Relaxed structures: TiS2

The crystal structure of TiS2 was changed from Fd-3m to trigonal prismatic (2H) or octahedral (1T). The composition was held, and the atoms and the lattice relaxed within each structure's symmetry.

TiS2 (Fd-3m), relaxed in PBE+D3(BJ) (VASP):
{"group": "Fd-3m", "origin": 2, "cell": {"a": 9.6}, "sites": [["S", "32e", 0.0011, 0.0011, 0.7489], ["Ti", "16c", 0, 0, 0]]}
